Relaxed structures: Ba5Si3

One point defect at a time was put into Ba5Si3: Si vacancy (next to 1 Si); Si vacancy (next to 9 Ba); N interstitial. The perfect cell has 32 atoms. Its lattice was held, and the atoms relaxed.

Ba5Si3 (P4/ncc), relaxed in r2SCAN:
{"group": "P4/ncc", "origin": 2, "cell": {"a": 8.523, "c": 16.536}, "sites": [["Ba", "4c", 0.25, 0.25, 0.2846], ["Ba", "16g", 0.0502, 0.5813, 0.3894], ["Si", "4c", 0.25, 0.25, 0.491], ["Si", "8f", 0.1483, 0.6483, 0.75]]}

Ba5Si3 (P4/ncc), relaxed in PBEsol:
{"group": "P4/ncc", "origin": 2, "cell": {"a": 8.318, "c": 16.311}, "sites": [["Ba", "4c", 0.25, 0.25, 0.2832], ["Ba", "16g", 0.0513, 0.5818, 0.3917], ["Si", "4c", 0.25, 0.25, 0.4885], ["Si", "8f", 0.1473, 0.6473, 0.75]]}

A neutral Si vacancy (next to 1 Si) in Ba5Si3 (P4/ncc), 32-atom cell, relaxed in r2SCAN:
{"group": "C2", "cell": {"a": 12.054, "b": 12.054, "c": 16.536, "beta": 90.0}, "sites": [["Ba", "4c", 0.0075, 0.3226, 0.6435], ["Ba", "4c", 0.0154, 0.6777, 0.3567], ["Ba", "4c", 0.0157, 0.8175, 0.86], ["Ba", "4c", 0.0164, 0.1837, 0.1394], ["Ba", "4c", 0.1816, 0.5171, 0.8607], ["Ba", "4c", 0.1825, 0.485, 0.1391], ["Ba", "4c", 0.1851, 0.0104, 0.642], ["Ba", "4c", 0.1898, 0.9842, 0.3561], ["Ba", "4c", 0.2293, 0.7568, 0.5263], ["Ba", "4c", 0.2495, 0.2511, 0.9623], ["Si", "2a", 0, 0.3989, 0], ["Si", "2a", 0, 0.6034, 0], ["Si", "2b", 0, 0.8999, 0.5], ["Si", "4c", 0.102, 0.9998, 0.0001], ["Si", "4c", 0.1022, 0.4935, 0.5005], ["Si", "4c", 0.2458, 0.2482, 0.7555], ["Si", "4c", 0.2489, 0.75, 0.7346]]}

A neutral Si vacancy (next to 1 Si) in Ba5Si3 (P4/ncc), 32-atom cell, relaxed in PBEsol:
{"group": "C2", "cell": {"a": 11.763, "b": 11.763, "c": 16.311, "beta": 90.0}, "sites": [["Ba", "4c", 0.0079, 0.3199, 0.6441], ["Ba", "4c", 0.0145, 0.8185, 0.8578], ["Ba", "4c", 0.0162, 0.1838, 0.1414], ["Ba", "4c", 0.0162, 0.6772, 0.3558], ["Ba", "4c", 0.1815, 0.5173, 0.8584], ["Ba", "4c", 0.1829, 0.4862, 0.1413], ["Ba", "4c", 0.1836, 0.0106, 0.6424], ["Ba", "4c", 0.1877, 0.9839, 0.355], ["Ba", "4c", 0.2293, 0.7556, 0.5265], ["Ba", "4c", 0.2494, 0.2518, 0.9646], ["Si", "2a", 0, 0.3987, 0], ["Si", "2a", 0, 0.6049, 0], ["Si", "2b", 0, 0.8996, 0.5], ["Si", "4c", 0.1029, 0.0005, 0.9999], ["Si", "4c", 0.1032, 0.4923, 0.5007], ["Si", "4c", 0.2458, 0.2489, 0.7587], ["Si", "4c", 0.248, 0.7505, 0.7333]]}

A neutral Si vacancy (next to 9 Ba) in Ba5Si3 (P4/ncc), 32-atom cell, relaxed in r2SCAN:
{"group": "P4", "cell": {"a": 8.523, "c": 16.536}, "sites": [["Ba", "1a", 0, 0, 0.2873], ["Ba", "1a", 0, 0, 0.7765], ["Ba", "1b", 0.5, 0.5, 0.2238], ["Ba", "1b", 0.5, 0.5, 0.7095], ["Ba", "4d", 0.1686, 0.3015, 0.6086], ["Ba", "4d", 0.1715, 0.6851, 0.1127], ["Ba", "4d", 0.1972, 0.6686, 0.3911], ["Ba", "4d", 0.2009, 0.3451, 0.8876], ["Si", "1a", 0, 0, 0.4925], ["Si", "1b", 0.5, 0.5, 0.0132], ["Si", "1b", 0.5, 0.5, 0.5073], ["Si", "4d", 0.1006, 0.6042, 0.749], ["Si", "4d", 0.1029, 0.3984, 0.2512]]}

A neutral Si vacancy (next to 9 Ba) in Ba5Si3 (P4/ncc), 32-atom cell, relaxed in PBEsol:
{"group": "P4", "cell": {"a": 8.318, "c": 16.311}, "sites": [["Ba", "1a", 0, 0, 0.2871], ["Ba", "1a", 0, 0, 0.7714], ["Ba", "1b", 0.5, 0.5, 0.2227], ["Ba", "1b", 0.5, 0.5, 0.712], ["Ba", "4d", 0.1685, 0.3042, 0.6065], ["Ba", "4d", 0.1697, 0.6871, 0.1113], ["Ba", "4d", 0.1967, 0.6679, 0.3926], ["Ba", "4d", 0.1994, 0.342, 0.8897], ["Si", "1a", 0, 0, 0.491], ["Si", "1b", 0.5, 0.5, 0.0146], ["Si", "1b", 0.5, 0.5, 0.5095], ["Si", "4d", 0.1022, 0.6043, 0.7499], ["Si", "4d", 0.1043, 0.3976, 0.2507]]}

A neutral N interstitial in Ba5Si3 (P4/ncc), 32-atom cell, relaxed in r2SCAN:
33
Lattice="8.5233 0 0 0 8.5233 0 0 0 16.5361" pbc="T T T"
Si 4.206 8.494 0.202
Ba 5.867 2.67 1.812
Ba 2.413 5.764 1.811
Ba 6.933 6.823 1.838
Ba 1.414 1.645 1.874
Si 4.939 4.958 3.966
Ba 4.311 8.312 4.014
Si 3.209 3.302 4.094
Si 0.783 7.69 4.144
Si 7.573 0.887 4.15
Ba 8.205 4.486 4.695
N 5.436 5.672 5.474
Ba 1.559 1.554 6.426
Ba 5.612 2.844 6.465
Ba 2.89 5.901 6.463
Ba 6.889 7.233 6.735
Si 8.501 4.262 8.192
Si 4.138 0.126 8.423
Ba 7.002 1.722 10.125
Ba 2.484 2.815 10.137
Ba 5.887 5.687 10.129
Ba 1.393 6.827 10.115
Ba 4.196 0.01 11.824
Si 0.788 0.864 12.44
Si 5.059 3.402 12.437
Si 3.333 5.137 12.428
Si 7.58 7.658 12.385
Ba 8.458 4.267 12.979
Ba 6.751 1.44 14.706
Ba 2.745 2.551 14.735
Ba 5.63 5.957 14.732
Ba 1.635 7.085 14.713
Si 8.428 4.283 16.392

A neutral N interstitial in Ba5Si3 (P4/ncc), 32-atom cell, relaxed in PBEsol:
33
Lattice="8.3177 0 0 0 8.3177 0 0 0 16.3108" pbc="T T T"
Si 4.107 8.285 0.245
Ba 1.363 1.591 1.797
Ba 5.725 2.617 1.754
Ba 2.366 5.606 1.755
Ba 6.786 6.657 1.802
Si 4.811 4.823 3.889
Ba 4.203 8.115 3.937
Si 3.093 3.179 4.04
Si 7.396 0.896 4.102
Si 0.787 7.514 4.091
Ba 8.016 4.362 4.623
N 5.318 5.554 5.389
Ba 1.524 1.511 6.386
Ba 5.464 2.791 6.4
Ba 2.822 5.76 6.391
Ba 6.754 7.081 6.657
Si 8.282 4.169 8.042
Si 4.05 0.103 8.352
Ba 5.728 5.556 9.949
Ba 6.832 1.678 9.957
Ba 2.431 2.759 9.967
Ba 1.358 6.667 9.951
Ba 4.093 0.012 11.684
Si 7.389 7.463 12.225
Si 0.778 0.852 12.271
Si 4.943 3.314 12.268
Si 3.241 5.022 12.268
Ba 8.247 4.165 12.793
Ba 6.591 1.397 14.543
Ba 2.683 2.493 14.569
Ba 5.487 5.81 14.576
Ba 1.586 6.919 14.556
Si 8.227 4.174 16.135
